Relaxed structures: AlNbO4

Shear strain was applied to AlNbO4 between [100] and [010]. The strain is the decrease of the right angle between them, in hundredths of a radian. Only the atoms relaxed in the strained cells.

AlNbO4 (C2/m), +1.5% shear strain between [100] and [010], relaxed in HSE06:
{"group": "P-1", "cell": {"a": 3.761, "b": 6.312, "c": 6.456, "alpha": 106.86, "beta": 90.26, "gamma": 106.47}, "sites": [["Al", "2i", 0.2035, 0.4039, 0.3229], ["Nb", "2i", 0.1096, 0.2095, 0.7362], ["O", "2i", 0.0579, 0.1135, 0.3622], ["O", "2i", 0.1455, 0.2811, 0.0247], ["O", "2i", 0.2618, 0.5247, 0.6419], ["O", "2i", 0.3546, 0.7156, 0.2958]]}

AlNbO4 (C2/m), +1.5% shear strain between [100] and [010], relaxed in PBEsol:
{"group": "P-1", "cell": {"a": 3.767, "b": 6.334, "c": 6.471, "alpha": 106.96, "beta": 90.26, "gamma": 106.44}, "sites": [["Al", "2i", 0.2036, 0.4038, 0.3229], ["Nb", "2i", 0.1097, 0.2095, 0.7347], ["O", "2i", 0.0583, 0.1141, 0.363], ["O", "2i", 0.1455, 0.2813, 0.025], ["O", "2i", 0.2625, 0.5261, 0.6423], ["O", "2i", 0.3544, 0.7153, 0.2969]]}

AlNbO4 (C2/m), +1.5% shear strain between [100] and [010], relaxed in r2SCAN:
{"group": "P-1", "cell": {"a": 3.767, "b": 6.326, "c": 6.482, "alpha": 106.94, "beta": 90.26, "gamma": 106.46}, "sites": [["Al", "2i", 0.2037, 0.4041, 0.3235], ["Nb", "2i", 0.1097, 0.2094, 0.7368], ["O", "2i", 0.0585, 0.1144, 0.3624], ["O", "2i", 0.1457, 0.2816, 0.0264], ["O", "2i", 0.2626, 0.5261, 0.6418], ["O", "2i", 0.3542, 0.715, 0.2964]]}

AlNbO4 (C2/m), +3% shear strain between [100] and [010], relaxed in HSE06:
{"group": "P-1", "cell": {"a": 3.761, "b": 6.286, "c": 6.456, "alpha": 106.86, "beta": 90.52, "gamma": 105.68}, "sites": [["Al", "2i", 0.2051, 0.4038, 0.3229], ["Nb", "2i", 0.1143, 0.2093, 0.7361], ["O", "2i", 0.0591, 0.1134, 0.3623], ["O", "2i", 0.1502, 0.2808, 0.0247], ["O", "2i", 0.2614, 0.5246, 0.6419], ["O", "2i", 0.3512, 0.7153, 0.2956]]}

AlNbO4 (C2/m), +3% shear strain between [100] and [010], relaxed in PBEsol:
{"group": "P-1", "cell": {"a": 3.768, "b": 6.308, "c": 6.471, "alpha": 106.96, "beta": 90.53, "gamma": 105.65}, "sites": [["Al", "2i", 0.2051, 0.4038, 0.3228], ["Nb", "2i", 0.1146, 0.2094, 0.7347], ["O", "2i", 0.0595, 0.114, 0.363], ["O", "2i", 0.1503, 0.281, 0.025], ["O", "2i", 0.262, 0.526, 0.6423], ["O", "2i", 0.3511, 0.7152, 0.2967]]}

AlNbO4 (C2/m), +3% shear strain between [100] and [010], relaxed in r2SCAN:
{"group": "P-1", "cell": {"a": 3.767, "b": 6.3, "c": 6.482, "alpha": 106.93, "beta": 90.52, "gamma": 105.67}, "sites": [["Al", "2i", 0.2052, 0.4041, 0.3235], ["Nb", "2i", 0.1146, 0.2092, 0.7368], ["O", "2i", 0.0598, 0.1143, 0.3624], ["O", "2i", 0.1505, 0.2814, 0.0264], ["O", "2i", 0.2621, 0.5261, 0.6418], ["O", "2i", 0.3509, 0.7149, 0.2963]]}

AlNbO4 (C2/m), +4.5% shear strain between [100] and [010], relaxed in HSE06:
{"group": "P-1", "cell": {"a": 3.762, "b": 6.26, "c": 6.456, "alpha": 106.85, "beta": 90.78, "gamma": 104.89}, "sites": [["Al", "2i", 0.2067, 0.4037, 0.3228], ["Nb", "2i", 0.1189, 0.2091, 0.736], ["O", "2i", 0.0603, 0.1134, 0.3623], ["O", "2i", 0.155, 0.2804, 0.0245], ["O", "2i", 0.2608, 0.5245, 0.642], ["O", "2i", 0.3479, 0.7151, 0.2954]]}

AlNbO4 (C2/m), +4.5% shear strain between [100] and [010], relaxed in PBEsol:
{"group": "P-1", "cell": {"a": 3.768, "b": 6.281, "c": 6.471, "alpha": 106.95, "beta": 90.79, "gamma": 104.86}, "sites": [["Al", "2i", 0.2067, 0.4037, 0.3228], ["Nb", "2i", 0.1193, 0.2092, 0.7346], ["O", "2i", 0.0607, 0.114, 0.363], ["O", "2i", 0.1549, 0.2806, 0.0248], ["O", "2i", 0.2615, 0.5259, 0.6424], ["O", "2i", 0.3478, 0.7148, 0.2965]]}

AlNbO4 (C2/m), +4.5% shear strain between [100] and [010], relaxed in r2SCAN:
{"group": "P-1", "cell": {"a": 3.768, "b": 6.273, "c": 6.482, "alpha": 106.93, "beta": 90.79, "gamma": 104.88}, "sites": [["Al", "2i", 0.2068, 0.4039, 0.3234], ["Nb", "2i", 0.1194, 0.209, 0.7366], ["O", "2i", 0.0611, 0.1143, 0.3624], ["O", "2i", 0.1552, 0.2809, 0.0262], ["O", "2i", 0.2616, 0.526, 0.6418], ["O", "2i", 0.3475, 0.7146, 0.296]]}
